Relaxed structures: BaLa2Se3

In BaLa2Se3, every La atom was replaced by Y, Ce or Lu. Each began in the structure of BaLa2Se3, and the atoms and the lattice relaxed within its symmetry.

BaLa2Se3 (P-3m1), relaxed in optB86b-vdW (VASP):
{"group": "P-3m1", "cell": {"a": 4.371, "c": 10.903}, "sites": [["Ba", "1a", 0, 0, 0], ["La", "2d", "1/3", "2/3", 0.346], ["Se", "1b", 0, 0, 0.5], ["Se", "2d", "1/3", "2/3", 0.8148]]}

BaLa2Se3 (P-3m1), relaxed in OFR2 (VASP):
{"group": "P-3m1", "cell": {"a": 4.348, "c": 10.834}, "sites": [["Ba", "1a", 0, 0, 0], ["La", "2d", "1/3", "2/3", 0.3463], ["Se", "1b", 0, 0, 0.5], ["Se", "2d", "1/3", "2/3", 0.8147]]}

BaLa2Se3 (P-3m1), relaxed in optB88-vdW (SIESTA):
{"group": "P-3m1", "cell": {"a": 4.429, "c": 10.957}, "sites": [["Ba", "1a", 0, 0, 0], ["La", "2d", "1/3", "2/3", 0.3472], ["Se", "1b", 0, 0, 0.5], ["Se", "2d", "1/3", "2/3", 0.8161]]}

BaY2Se3 (P-3m1), relaxed in PBEsol (our DFT code):
{"group": "P-3m1", "cell": {"a": 4.145, "c": 10.538}, "sites": [["Ba", "1a", 0, 0, 0], ["Se", "1b", 0, 0, 0.5], ["Se", "2d", "1/3", "2/3", 0.8006], ["Y", "2d", "1/3", "2/3", 0.3499]]}

BaY2Se3 (P-3m1), relaxed in optB86b-vdW (VASP):
{"group": "P-3m1", "cell": {"a": 4.178, "c": 10.611}, "sites": [["Ba", "1a", 0, 0, 0], ["Se", "1b", 0, 0, 0.5], ["Se", "2d", "1/3", "2/3", 0.8005], ["Y", "2d", "1/3", "2/3", 0.3502]]}

BaY2Se3 (P-3m1), relaxed in OFR2 (VASP):
{"group": "P-3m1", "cell": {"a": 4.158, "c": 10.545}, "sites": [["Ba", "1a", 0, 0, 0], ["Se", "1b", 0, 0, 0.5], ["Se", "2d", "1/3", "2/3", 0.8007], ["Y", "2d", "1/3", "2/3", 0.3499]]}

BaY2Se3 (P-3m1), relaxed in HSE06 (our DFT code):
{"group": "P-3m1", "cell": {"a": 4.199, "c": 10.593}, "sites": [["Ba", "1a", 0, 0, 0], ["Se", "1b", 0, 0, 0.5], ["Se", "2d", "1/3", "2/3", 0.8], ["Y", "2d", "1/3", "2/3", 0.3512]]}

BaCe2Se3 (P-3m1), spin-polarized, relaxed in optB86b-vdW (VASP):
{"group": "P-3m1", "cell": {"a": 4.283, "c": 10.836}, "sites": [["Ba", "1a", 0, 0, 0], ["Ce", "2d", "1/3", "2/3", 0.3484], ["Se", "1b", 0, 0, 0.5], ["Se", "2d", "1/3", "2/3", 0.8097]]}

BaCe2Se3 (P-3m1), spin-polarized, relaxed in r2SCAN (our DFT code) (doubtful):
{"group": "P-3m1", "cell": {"a": 4.353, "c": 10.991}, "sites": [["Ba", "1a", 0, 0, 0], ["Ce", "2d", "1/3", "2/3", 0.3458], ["Se", "1b", 0, 0, 0.5], ["Se", "2d", "1/3", "2/3", 0.8125]]}

BaCe2Se3 (P-3m1), spin-polarized, relaxed in HSE06 (our DFT code) (doubtful):
{"group": "P-3m1", "cell": {"a": 4.34, "c": 11.02}, "sites": [["Ba", "1a", 0, 0, 0], ["Ce", "2d", "1/3", "2/3", 0.345], ["Se", "1b", 0, 0, 0.5], ["Se", "2d", "1/3", "2/3", 0.814]]}

BaLu2Se3 (P-3m1), relaxed in optB86b-vdW (VASP):
{"group": "P-3m1", "cell": {"a": 4.093, "c": 10.559}, "sites": [["Ba", "1a", 0, 0, 0], ["Lu", "2d", "1/3", "2/3", 0.3509], ["Se", "1b", 0, 0, 0.5], ["Se", "2d", "1/3", "2/3", 0.7935]]}

BaLu2Se3 (P-3m1), relaxed in r2SCAN (our DFT code):
{"group": "P-3m1", "cell": {"a": 4.106, "c": 10.619}, "sites": [["Ba", "1a", 0, 0, 0], ["Lu", "2d", "1/3", "2/3", 0.3511], ["Se", "1b", 0, 0, 0.5], ["Se", "2d", "1/3", "2/3", 0.7921]]}

BaLu2Se3 (P-3m1), relaxed in OFR2 (VASP):
{"group": "P-3m1", "cell": {"a": 4.069, "c": 10.468}, "sites": [["Ba", "1a", 0, 0, 0], ["Lu", "2d", "1/3", "2/3", 0.3509], ["Se", "1b", 0, 0, 0.5], ["Se", "2d", "1/3", "2/3", 0.7937]]}

BaLu2Se3 (P-3m1), relaxed in HSE06 (our DFT code):
{"group": "P-3m1", "cell": {"a": 4.123, "c": 10.564}, "sites": [["Ba", "1a", 0, 0, 0], ["Lu", "2d", "1/3", "2/3", 0.3503], ["Se", "1b", 0, 0, 0.5], ["Se", "2d", "1/3", "2/3", 0.7935]]}

BaLu2Se3 (P-3m1), relaxed in optB88-vdW (SIESTA):
{"group": "P-3m1", "cell": {"a": 4.137, "c": 10.64}, "sites": [["Ba", "1a", 0, 0, 0], ["Lu", "2d", "1/3", "2/3", 0.3509], ["Se", "1b", 0, 0, 0.5], ["Se", "2d", "1/3", "2/3", 0.7932]]}

BaY2Se3 (P-3m1), held on the lattice of BaLa2Se3, relaxed in PBEsol (our DFT code):
{"group": "P-3m1", "cell": {"a": 4.337, "c": 10.827}, "sites": [["Ba", "1a", 0, 0, 0], ["Se", "1b", 0, 0, 0.5], ["Se", "2d", "1/3", "2/3", 0.7966], ["Y", "2d", "1/3", "2/3", 0.3531]]}

BaY2Se3 (P-3m1), held on the lattice of BaLa2Se3, relaxed in optB86b-vdW (VASP):
{"group": "P-3m1", "cell": {"a": 4.371, "c": 10.903}, "sites": [["Ba", "1a", 0, 0, 0], ["Se", "1b", 0, 0, 0.5], ["Se", "2d", "1/3", "2/3", 0.7967], ["Y", "2d", "1/3", "2/3", 0.3535]]}

BaY2Se3 (P-3m1), held on the lattice of BaLa2Se3, relaxed in r2SCAN (our DFT code):
{"group": "P-3m1", "cell": {"a": 4.407, "c": 10.967}, "sites": [["Ba", "1a", 0, 0, 0], ["Se", "1b", 0, 0, 0.5], ["Se", "2d", "1/3", "2/3", 0.796], ["Y", "2d", "1/3", "2/3", 0.3536]]}

BaY2Se3 (P-3m1), held on the lattice of BaLa2Se3, relaxed in OFR2 (VASP):
{"group": "P-3m1", "cell": {"a": 4.347, "c": 10.835}, "sites": [["Ba", "1a", 0, 0, 0], ["Se", "1b", 0, 0, 0.5], ["Se", "2d", "1/3", "2/3", 0.7969], ["Y", "2d", "1/3", "2/3", 0.3531]]}

BaY2Se3 (P-3m1), held on the lattice of BaLa2Se3, relaxed in HSE06 (our DFT code):
{"group": "P-3m1", "cell": {"a": 4.4, "c": 10.89}, "sites": [["Ba", "1a", 0, 0, 0], ["Se", "1b", 0, 0, 0.5], ["Se", "2d", "1/3", "2/3", 0.7964], ["Y", "2d", "1/3", "2/3", 0.3561]]}
